Trigonal Ga5AlP4As2 from first principles

The starting structure is that of GaP (R-3m), with 1/3 of the P replaced by As and 1/6 of the Ga replaced by Al in one ordered arrangement.

Method
Structure relaxed by PBE in the program VASP. Also run on that structure: the hybrid HSE06@PBE (GPAW) and r2SCAN (GPAW). Relaxed separately: the machine-learned potential PET-OMat-S.

Computing times, on virtual CPUs of a shared server
Method | k-points | One run
PBE (VASP) | 7×7×1 | not given
r2SCAN (GPAW) | 7×7×1 | 64 s on 4 CPUs
HSE06@PBE (GPAW) | 4×4×1 | 80 s on 2 CPUs
PET-OMat-S | n/a | under 1 s on 1 CPU
One run is the wall time to compute the 12-atom cell from scratch, at fixed geometry with those k-points, plus any analysis of its bands, orbitals and charges, which differs between methods.

The formation energy's elemental references include orthorhombic P.

Properties
Band gap (eV): PBE gives 0.47, HSE06@PBE gives 1.06, r2SCAN gives 0.73
Formation energy (eV/atom): PBE gives −0.262, PET-OMat-S gives −0.259
Volume per atom (Å³): PBE gives 22.09, PET-OMat-S gives 22.17
Bulk modulus (GPa): PBE gives 65, PET-OMat-S gives 63
Harmonic-mean electron mass (m_e): PBE gives 0.224, r2SCAN gives 0.243
Harmonic-mean hole mass (m_e): PBE gives 0.17, r2SCAN gives 0.21
Shear modulus (GPa): PBE gives 45, PET-OMat-S gives 40

In PBE the gap is indirect; the valence edge is mainly As p, P p and Ga p. The tight-binding model GFN1-xTB disagrees on the volume per atom, giving 23.86 Å³.

Stability
At 0 K, PBE finds no imaginary vibration at the zone centre.

Structure
Trigonal, P3m1 (No. 156), with a = 3.948 Å, c = 19.635 Å
Al 1b (1/3, 2/3, 0.7718)
P 1a (0, 0, 0.9445), 1a (0, 0, 0.0574), 1c (2/3, 1/3, 0.7302), 1b (1/3, 2/3, 0.2697)
Ga 1a (0, 0, 0.5627), 1a (0, 0, 0.4363), 1c (2/3, 1/3, 0.2271), 1c (2/3, 1/3, 0.1003), 1b (1/3, 2/3, 0.9008)
As 1c (2/3, 1/3, 0.6098), 1b (1/3, 2/3, 0.3894)